Relaxed structures: SmPd2Ga2

Films of SmPd2Ga2 with (100) faces were cut to different thicknesses. Each has the bulk's composition, and bare surfaces. The in-plane lattice was held at the bulk's, and all atoms relaxed.

SmPd2Ga2 (I4/mmm), spin-polarized, relaxed in LDA (VASP):
{"group": "I4/mmm", "cell": {"a": 4.058, "c": 10.819}, "sites": [["Ga", "4e", 0, 0, 0.3821], ["Pd", "4d", 0, 0.5, 0.25], ["Sm", "2a", 0, 0, 0]]}

The (100) surface of SmPd2Ga2 (I4/mmm), 4.1 Å film, spin-polarized, relaxed in LDA (VASP):
10
Lattice="10.8196 0 0 0 4.0575 0 0 0 15.0286" pbc="T T F"
Ga 1.327 2.029 6.214
Ga 9.493 2.029 6.214
Pd 2.609 0 6.656
Pd 8.211 0 6.656
Sm 5.41 2.029 6.863
Sm 0 0 8.166
Pd 2.801 2.029 8.372
Pd 8.019 2.029 8.372
Ga 4.083 0 8.814
Ga 6.736 0 8.814
